Relaxed structures: Fe

One point defect at a time was put into pure Fe: Fe vacancy; Fe interstitial; N interstitial. The perfect cell has 32 atoms. Its lattice was held, and the atoms relaxed.

A neutral Fe interstitial in Fe (I4/mmm), 32-atom cell, spin-polarized, relaxed in PBE (VASP) (doubtful):
{"group": "Fmmm", "cell": {"a": 7.365, "b": 13.686, "c": 13.686}, "sites": [["Fe", "4b", 0, 0, 0.5], ["Fe", "8c", 0, 0.25, 0.25], ["Fe", "8h", 0, 0.0704, 0], ["Fe", "8h", 0, 0.2467, 0], ["Fe", "8i", 0, 0, 0.2542], ["Fe", "16j", 0.25, 0.25, 0.1286], ["Fe", "16k", 0.25, 0.123, 0.25], ["Fe", "16m", 0, 0.1275, 0.3757], ["Fe", "16m", 0, 0.1286, 0.142], ["Fe", "16n", 0.2437, 0, 0.12], ["Fe", "16o", 0.2228, 0.1317, 0.5]]}

A neutral N interstitial in Fe (I4/mmm), 32-atom cell, spin-polarized, relaxed in PBE (VASP):
{"group": "I4/mmm", "cell": {"a": 9.678, "c": 7.365}, "sites": [["Fe", "4d", 0, 0.5, 0.25], ["Fe", "4e", 0, 0, 0.2417], ["Fe", "8f", 0.25, 0.25, 0.25], ["Fe", "8h", 0.125, 0.125, 0], ["Fe", "8h", 0.1344, 0.1344, 0.5], ["Fe", "16l", 0.1244, 0.3754, 0.5], ["Fe", "16n", 0, 0.2531, 0.2478], ["N", "2b", 0, 0, 0.5]]}
